Computed properties of Ge2Pb9C5 (R3m)

Ge2Pb9C5 was derived from Ge2Si9C5 (R3m; itself made from Si by substitution) by replacing Si by Pb.

Method
Structure relaxed by r2SCAN in the program VASP. Relaxed separately: PBEsol (VASP) and the machine-learned potential PET-OMAD-S.

Computing times, on virtual CPUs of a shared Intel Xeon server
Method | k-points | One run
r2SCAN (VASP) | 9×9×9 | 9.3 min on 16 CPUs
PBEsol (VASP) | 9×9×9 | 4.4 min on 16 CPUs
PET-OMAD-S | n/a | under 1 s on 1 CPU
One run is the wall time to compute the 16-atom cell from scratch, at fixed geometry with those k-points, plus any analysis of its bands, orbitals and charges, which differs between methods.

An atom moved by 1.0 Å as the cell relaxed, so its bonds may not be those that it was built with. The cell's proportions changed by 60% as it relaxed. A machine-learned potential finds that this structure, once disturbed, distorts and gains at least 234 meV per atom. The formation energy's elemental references include diamond-cubic C. The density of states is a broadened average over interpolated bands, and can be 20% or more from the value at the Fermi level itself.

Structure
The crystal is trigonal, R3m (No. 160, hexagonal axes), with a = 3.336 Å, c = 111.520 Å. Its sites are C 3a (0, 0, 0.5946), 3a (0, 0, 0.8484), 3a (0, 0, 0.1860), 3a (0, 0, 0.0577), 3a (0, 0, 0.6949); Pb 3a (0, 0, 0.9588), 3a (0, 0, 0.3231), 3a (0, 0, 0.2071), 3a (0, 0, 0.5732), 3a (0, 0, 0.4634), 3a (0, 0, 0.8273), 3a (0, 0, 0.0788), 3a (0, 0, 0.7149), 3a (0, 0, 0.3513); Ge 3a (0, 0, 0.9331), 3a (0, 0, 0.4374).

Properties
Method | Formation energy (eV/atom) | Volume per atom (Å³) | Density of states within 0.4 eV of E_F (states/eV per atom)
r2SCAN | 0.985 | 22.39 | 0.40
PBEsol | 1.008 | 21.52 | 0.42
PET-OMAD-S | 1.013 | 21.53 | n/a

It has no band gap in r2SCAN, and the states at the Fermi level are mainly Pb p and C p.

Stability
At 0 K, PET-OMAD-S finds it unstable, with imaginary vibration at the zone centre (down to 69i cm⁻¹). In r2SCAN it is unstable against its elements.